Relaxed structures: TaTe4

In TaTe4, a fraction x of the Te atoms was replaced by Se. Every composition used one cell of 10 atoms with 8 of these sites, and the atoms and the lattice relaxed.

TaTe4 (P4/mcc), relaxed in r2SCAN:
{"group": "P4/mcc", "cell": {"a": 6.625, "c": 6.92}, "sites": [["Ta", "2a", 0, 0, 0.25], ["Te", "8m", 0.1381, 0.3212, 0]]}

Ta2Te5Se3 (Pm), relaxed in PBEsol:
{"group": "Pm", "cell": {"a": 6.223, "b": 6.61, "c": 6.369, "beta": 91.29}, "sites": [["Se", "1a", 0.6902, 0, 0.8594], ["Se", "1a", 0.8801, 0, 0.3083], ["Se", "1b", 0.2983, 0.5, 0.8731], ["Ta", "2c", 0.998, 0.2459, 0.0003], ["Te", "1a", 0.1536, 0, 0.6663], ["Te", "1a", 0.3519, 0, 0.1359], ["Te", "1b", 0.141, 0.5, 0.3413], ["Te", "1b", 0.6599, 0.5, 0.1437], ["Te", "1b", 0.8289, 0.5, 0.6715]]}

TaTe2Se2 (Pma2), relaxed in PBEsol:
{"group": "Pma2", "cell": {"a": 6.556, "b": 6.212, "c": 6.233}, "sites": [["Se", "2c", 0.25, 0.1207, 0.3205], ["Se", "2c", 0.25, 0.3055, 0.8638], ["Ta", "2a", 0, 0, 0.0051], ["Te", "2c", 0.25, 0.649, 0.1443], ["Te", "2c", 0.25, 0.8402, 0.6663]]}

TaSe4 (P4/mcc), relaxed in r2SCAN:
{"group": "P4/mcc", "cell": {"a": 5.969, "c": 6.43}, "sites": [["Se", "8m", 0.1337, 0.3335, 0], ["Ta", "2a", 0, 0, 0.25]]}
